Relaxed structures: InGa2Sb3

One point defect at a time was put into InGa2Sb3: Ga vacancy; Ga-on-Sb antisite (next to 2 Ga and 2 In). The perfect cell has 30 atoms. Its lattice was held, and the atoms relaxed.

InGa2Sb3 (Cm), relaxed in PBE (VASP):
{"group": "Cm", "cell": {"a": 7.78, "b": 13.48, "c": 4.501, "beta": 125.35}, "sites": [["Ga", "4b", 0.4993, 0.1687, 0.9996], ["In", "2a", 0.499, 0.5, 0.9991], ["Sb", "2a", 0.2734, 0, 0.7731], ["Sb", "4b", 0.2395, 0.3264, 0.7393]]}

A neutral Ga vacancy in InGa2Sb3 (Cm), 30-atom cell, spin-polarized, relaxed in PBE (VASP):
29
Lattice="6.7516 -6.7399 3.1731 -6.7516 -6.7399 -3.1731 9.0021 0 -6.3463" pbc="T T T"
Sb 4.508 -6.729 -7.777
Sb -0.006 -6.462 -7.584
Ga 4.588 -9.015 -6.287
Ga 8.963 -9.012 -6.274
Ga 4.428 -4.469 -6.261
In 8.926 -0.022 -6.274
Sb 1.986 -4.383 -5.048
Sb 2.253 -9.087 -4.828
Sb 11.269 -9.105 -4.821
Sb 6.744 -4.39 -4.825
Sb 11.249 -4.409 -4.804
Sb 6.76 -9.34 -4.659
In -2.27 -6.652 -3.261
In 2.239 -6.651 -3.257
In 6.762 -6.818 -3.216
Ga 2.257 -2.349 -3.25
Ga 6.769 -2.189 -3.194
Ga 2.317 -11.21 -3.11
In 11.357 -6.758 -3.12
Sb 4.704 -11.131 -1.855
Sb -0.017 -2.33 -1.68
Sb 4.492 -2.34 -1.671
Sb 0.018 -11.15 -1.61
Sb -0.031 -6.759 -1.463
Sb 4.482 -6.736 -1.467
Sb 9.001 -6.733 -1.447
Ga 4.495 -9.087 -0.079
Ga 0.006 -4.471 -0.019
Ga 4.532 -4.467 0.013

A neutral Ga-on-Sb antisite (next to 2 Ga and 2 In) in InGa2Sb3 (Cm), 30-atom cell, spin-polarized, relaxed in PBE (VASP):
30
Lattice="6.7516 -6.7399 3.1731 -6.7516 -6.7399 -3.1731 9.0021 0 -6.3463" pbc="T T T"
Sb -0.025 -6.74 -7.807
Sb 4.528 -6.74 -7.796
Ga 4.496 -9.017 -6.344
Ga 9.024 -8.987 -6.334
Ga 4.496 -4.462 -6.344
Ga 9.024 -4.493 -6.334
Sb 2.246 -9.078 -4.831
Sb 6.743 -9.07 -4.831
Sb 11.278 -9.077 -4.84
Sb 2.246 -4.402 -4.831
Sb 6.743 -4.41 -4.831
Sb 11.278 -4.403 -4.84
Ga 2.244 -11.209 -3.168
Ga 6.736 -11.213 -3.18
In -2.199 -6.74 -3.18
In 2.499 -6.74 -3.161
In 11.188 -6.74 -3.185
Ga 2.244 -2.271 -3.168
Ga 6.736 -2.267 -3.18
In 6.525 -6.74 -3.145
Sb -0.017 -11.12 -1.653
Sb -0.017 -2.359 -1.653
Sb 4.503 -11.12 -1.645
Sb 4.503 -2.36 -1.645
Sb 0.107 -6.74 -1.473
Sb 8.886 -6.74 -1.452
Ga 4.467 -6.74 -1.304
Ga 4.522 -8.911 -0.061
Ga 4.522 -4.569 -0.061
In 6.757 -6.74 3.15
